Relaxed structures: Ta4WMo3

One point defect at a time was put into Ta4WMo3: Mo vacancy (site 1 of 2); Mo vacancy (site 2 of 2); Ta vacancy (next to 4 Mo and 4 W). The perfect cell has 32 atoms. Its lattice was held, and the atoms relaxed.

Ta4WMo3 (Pmmm), relaxed in r2SCAN+SOC:
{"group": "Pmmm", "cell": {"a": 3.218, "b": 4.551, "c": 9.101}, "sites": [["Mo", "1h", 0.5, 0.5, 0.5], ["Mo", "2s", 0.5, 0, 0.2494], ["Ta", "1a", 0, 0, 0], ["Ta", "1c", 0, 0, 0.5], ["Ta", "2r", 0, 0.5, 0.2512], ["W", "1f", 0.5, 0.5, 0]]}

A neutral Mo vacancy (site 1 of 2) in Ta4WMo3 (Pmmm), 32-atom cell, relaxed in r2SCAN:
{"group": "Fmmm", "cell": {"a": 9.103, "b": 12.872, "c": 18.206}, "sites": [["Mo", "4a", 0, 0, 0], ["Mo", "8h", 0, 0.2493, 0], ["Mo", "16j", 0.25, 0.25, 0.1243], ["Mo", "16n", 0.2495, 0, 0.1253], ["Ta", "16k", 0.25, 0.1252, 0.25], ["Ta", "16m", 0, 0.1232, 0.3775], ["Ta", "16m", 0, 0.1257, 0.1237], ["Ta", "16o", 0.2453, 0.1237, 0.5], ["W", "8c", 0, 0.25, 0.25], ["W", "8i", 0, 0, 0.2506]]}

A neutral Mo vacancy (site 1 of 2) in Ta4WMo3 (Pmmm), 32-atom cell, relaxed in PBEsol:
{"group": "Fmmm", "cell": {"a": 9.047, "b": 12.793, "c": 18.09}, "sites": [["Mo", "4a", 0, 0, 0], ["Mo", "8h", 0, 0.2491, 0], ["Mo", "16j", 0.25, 0.25, 0.1242], ["Mo", "16n", 0.2496, 0, 0.1253], ["Ta", "16k", 0.25, 0.1252, 0.25], ["Ta", "16m", 0, 0.1233, 0.3776], ["Ta", "16m", 0, 0.1256, 0.1238], ["Ta", "16o", 0.2453, 0.1237, 0.5], ["W", "8c", 0, 0.25, 0.25], ["W", "8i", 0, 0, 0.2506]]}

A neutral Mo vacancy (site 1 of 2) in Ta4WMo3 (Pmmm), 32-atom cell, relaxed in r2SCAN+SOC:
{"group": "Fmmm", "cell": {"a": 9.101, "b": 12.873, "c": 18.201}, "sites": [["Mo", "4b", 0, 0, 0.5], ["Mo", "8h", 0, 0.2493, 0.5], ["Mo", "16j", 0.25, 0.25, 0.1244], ["Mo", "16n", 0.2495, 0, 0.3746], ["Ta", "16k", 0.25, 0.1252, 0.25], ["Ta", "16m", 0, 0.1232, 0.1224], ["Ta", "16m", 0, 0.1257, 0.3763], ["Ta", "16o", 0.2454, 0.1238, 0], ["W", "8c", 0, 0.25, 0.25], ["W", "8i", 0, 0, 0.2494]]}

A neutral Mo vacancy (site 2 of 2) in Ta4WMo3 (Pmmm), 32-atom cell, relaxed in r2SCAN:
{"group": "Fmm2", "cell": {"a": 9.103, "b": 12.872, "c": 18.206}, "sites": [["Mo", "4a", 0, 0, 0.0007], ["Mo", "4a", 0, 0, 0.4998], ["Mo", "4a", 0, 0, 0.7497], ["Mo", "8b", 0.25, 0.25, 0.3741], ["Mo", "8c", 0, 0.2492, 0.7498], ["Mo", "8c", 0, 0.2499, 0.0003], ["Mo", "8d", 0.2499, 0, 0.8751], ["Ta", "8c", 0, 0.123, 0.1272], ["Ta", "8c", 0, 0.1235, 0.3732], ["Ta", "8c", 0, 0.1256, 0.8742], ["Ta", "8c", 0, 0.1257, 0.6257], ["Ta", "16e", 0.2451, 0.1236, 0.2504], ["Ta", "16e", 0.25, 0.1253, 0.4994], ["W", "8b", 0.25, 0.25, 0.1259], ["W", "8d", 0.2492, 0, 0.6248]]}

A neutral Mo vacancy (site 2 of 2) in Ta4WMo3 (Pmmm), 32-atom cell, relaxed in PBEsol:
{"group": "Fmm2", "cell": {"a": 9.047, "b": 12.793, "c": 18.09}, "sites": [["Mo", "4a", 0, 0, 0.0006], ["Mo", "4a", 0, 0, 0.4997], ["Mo", "4a", 0, 0, 0.7498], ["Mo", "8b", 0.25, 0.25, 0.3741], ["Mo", "8c", 0, 0.249, 0.7499], ["Mo", "8c", 0, 0.2499, 0.0002], ["Mo", "8d", 0.2499, 0, 0.8751], ["Ta", "8c", 0, 0.1232, 0.127], ["Ta", "8c", 0, 0.1236, 0.3733], ["Ta", "8c", 0, 0.1255, 0.8742], ["Ta", "8c", 0, 0.1255, 0.6257], ["Ta", "16e", 0.2451, 0.1235, 0.2505], ["Ta", "16e", 0.25, 0.1253, 0.4994], ["W", "8b", 0.25, 0.25, 0.1259], ["W", "8d", 0.2493, 0, 0.6247]]}

A neutral Mo vacancy (site 2 of 2) in Ta4WMo3 (Pmmm), 32-atom cell, relaxed in r2SCAN+SOC:
{"group": "Fmm2", "cell": {"a": 9.101, "b": 12.873, "c": 18.201}, "sites": [["Mo", "4a", 0, 0, 0.2504], ["Mo", "4a", 0, 0, 0.5002], ["Mo", "4a", 0, 0, 0.9992], ["Mo", "8b", 0.25, 0.25, 0.1259], ["Mo", "8c", 0, 0.2492, 0.2502], ["Mo", "8c", 0, 0.2499, 0.9996], ["Mo", "8d", 0.2498, 0, 0.1249], ["Ta", "8c", 0, 0.123, 0.8728], ["Ta", "8c", 0, 0.1236, 0.6267], ["Ta", "8c", 0, 0.1255, 0.1258], ["Ta", "8c", 0, 0.1257, 0.3743], ["Ta", "16e", 0.2452, 0.1236, 0.7495], ["Ta", "16e", 0.2499, 0.1253, 0.5006], ["W", "8b", 0.25, 0.25, 0.3742], ["W", "8d", 0.249, 0, 0.3753]]}

A neutral Ta vacancy (next to 4 Mo and 4 W) in Ta4WMo3 (Pmmm), 32-atom cell, relaxed in r2SCAN:
{"group": "Fmmm", "cell": {"a": 9.103, "b": 12.872, "c": 18.206}, "sites": [["Mo", "16k", 0.25, 0.1255, 0.25], ["Mo", "16m", 0, 0.122, 0.121], ["Mo", "16m", 0, 0.126, 0.376], ["Ta", "4b", 0, 0, 0.5], ["Ta", "8c", 0, 0.25, 0.25], ["Ta", "8h", 0, 0.2493, 0.5], ["Ta", "8i", 0, 0, 0.2491], ["Ta", "16j", 0.25, 0.25, 0.1246], ["Ta", "16n", 0.2483, 0, 0.3742], ["W", "16o", 0.244, 0.1225, 0]]}

A neutral Ta vacancy (next to 4 Mo and 4 W) in Ta4WMo3 (Pmmm), 32-atom cell, relaxed in PBEsol:
{"group": "Fmmm", "cell": {"a": 9.047, "b": 12.793, "c": 18.09}, "sites": [["Mo", "16k", 0.25, 0.1254, 0.25], ["Mo", "16m", 0, 0.1224, 0.1215], ["Mo", "16m", 0, 0.1258, 0.3758], ["Ta", "4b", 0, 0, 0.5], ["Ta", "8c", 0, 0.25, 0.25], ["Ta", "8h", 0, 0.2494, 0.5], ["Ta", "8i", 0, 0, 0.2492], ["Ta", "16j", 0.25, 0.25, 0.1246], ["Ta", "16n", 0.249, 0, 0.3743], ["W", "16o", 0.2445, 0.1228, 0]]}

A neutral Ta vacancy (next to 4 Mo and 4 W) in Ta4WMo3 (Pmmm), 32-atom cell, relaxed in r2SCAN+SOC:
{"group": "Fmmm", "cell": {"a": 9.101, "b": 12.873, "c": 18.201}, "sites": [["Mo", "16k", 0.25, 0.1255, 0.25], ["Mo", "16m", 0, 0.122, 0.1209], ["Mo", "16m", 0, 0.126, 0.376], ["Ta", "4b", 0, 0, 0.5], ["Ta", "8c", 0, 0.25, 0.25], ["Ta", "8h", 0, 0.249, 0.5], ["Ta", "8i", 0, 0, 0.249], ["Ta", "16j", 0.25, 0.25, 0.1246], ["Ta", "16n", 0.2482, 0, 0.374], ["W", "16o", 0.244, 0.1225, 0]]}
